Relaxed structures: In2PSb

Films of In2PSb with (11-20) faces were cut to different thicknesses. Each has the bulk's composition, and bare surfaces. Indices refer to the conventional cell of the ordered crystal (R-3m). The in-plane lattice was held at the bulk's, and all atoms relaxed.

In2PSb (R-3m), relaxed in PBE:
{"group": "R-3m", "cell": {"a": 4.001, "c": 21.68}, "sites": [["In", "6c", 0, 0, 0.2628], ["P", "3a", 0, 0, 0], ["Sb", "3b", 0, 0, 0.5]]}

The (11-20) surface of In2PSb (R-3m), 4.0 Å film, relaxed in PBE:
8
Lattice="7.5867 0 0 -2.1099 6.6008 0 0 0 15.0004" pbc="T T F"
Sb 3.793 0 6.069
P -1.055 3.3 6.532
In 1.244 1.752 7.064
In 4.233 4.849 7.064
In 5.288 1.549 7.936
In 0.189 5.052 7.936
P 0 0 8.468
Sb 2.738 3.3 8.932

The (11-20) surface of In2PSb (R-3m), 6.0 Å film, relaxed in PBE:
12
Lattice="7.5867 0 0 -2.1099 6.6008 0 0 0 17.0009" pbc="T T F"
P -1.055 3.3 6.429
In 1.08 1.572 6.571
In 4.397 5.028 6.571
Sb 3.793 0 7.035
P 0 0 8.5
In 5.658 1.944 8.5
Sb 2.738 3.3 8.5
In -0.181 4.657 8.5
Sb 3.793 0 9.966
In 1.08 1.572 10.43
In 4.397 5.028 10.43
P -1.055 3.3 10.572

The (11-20) surface of In2PSb (R-3m), 8.0 Å film, relaxed in PBE:
16
Lattice="7.5867 0 0 -2.1099 6.6008 0 0 0 19.0013" pbc="T T F"
P -1.055 3.3 6.332
Sb 3.793 0 6.612
In 1.28 1.814 6.861
In 4.197 4.786 6.861
In 5.617 1.81 8.22
In -0.14 4.791 8.22
P 0 0 8.578
Sb 2.738 3.3 9.2
Sb 3.793 0 9.802
P -1.055 3.3 10.423
In 0.915 1.49 10.782
In 4.562 5.11 10.782
In 5.252 1.486 12.14
In 0.225 5.115 12.14
Sb 2.738 3.3 12.389
P 0 0 12.669
